Crystal record: ScFClI (R3m)

This crystal was built from LaFClI (R3m) by replacing La by Sc.

Our DFT code relaxed the cell in rVV10, with our DFT code's soft PAW datasets, plane waves to 420 eV, Gaussian smearing of 0.02 eV. That geometry also served for rVV10+SOC (VASP). A copy was also relaxed with the hybrid HSE06+D3(BJ) (our DFT code) and the machine-learned potential SevenNet-l3i5+D3(BJ).

Computing times, on virtual CPUs of a shared Intel Xeon server
Method | k-points | One run
rVV10 (our DFT code) | 8×8×8 | 58 s on 1 CPU
rVV10+SOC (VASP) | 8×8×8 | not given
r2SCAN+D3(BJ) (our DFT code) | 8×8×8 | 88 s on 1 CPU
HISS (our DFT code) | 5×5×5 | 1.7 min on 1 CPU
HSE06+D3(BJ) (our DFT code) | 4×4×4 | 83 s on 1 CPU
SevenNet-l3i5+D3(BJ) | n/a | 3.2 s on 1 CPU
One run is the wall time to compute the 4-atom cell from scratch, at fixed geometry with those k-points, plus any analysis of its bands, orbitals and charges, which differs between methods. Semilocal runs correct the energies, forces and stresses of HSE06+D3(BJ) (our DFT code) for a coarse k-mesh, and a single run's time leaves them out.

The formation energy's elemental references include the I2 molecule. HSE06+D3(BJ) (our DFT code): In tests on layered crystals, this functional made a layer's own lattice about 1% too small, and put the layers about 3% too close. The HSE06+D3(BJ) k-mesh is coarse, which can put its gap about 0.05 eV off. The geometry comes from the rVV10 functional, which tends to make lattice constants too large, by up to about 3%.

The crystal is trigonal (R3m). Its primitive cell in POSCAR format:
ScFClI
1.0
-1.9101 -3.3085 0
3.8203 0 0
0 2.2056 7.0108
F Cl I Sc
1 1 1 1
Direct
0.6659 0.333 0.9989
0.4924 0.7462 0.2386
0.1274 0.5637 0.6911
0.0003 0.0001 0.0004

Property | rVV10 | HSE06+D3(BJ) | rVV10+SOC | SevenNet-l3i5+D3(BJ)
Band gap (eV) | 1.44 | 2.60 | 1.14 | n/a
Formation energy (eV/atom) | −2.537 | −2.639 | n/a | −2.432
Volume per atom (Å³) | 22.15 | 21.02 | n/a | 21.51
Bulk modulus (GPa) | 37 | 39 | n/a | 24
Shear modulus (GPa) | 14 | 17 | n/a | 7
Highest TO phonon at Γ (cm⁻¹) | 336 | 357 | n/a | 314

In rVV10 the gap is nearly direct; the valence edge is mainly I p; the conduction edge is mainly Sc d.

At 0 K, rVV10 finds no imaginary vibration at the zone centre.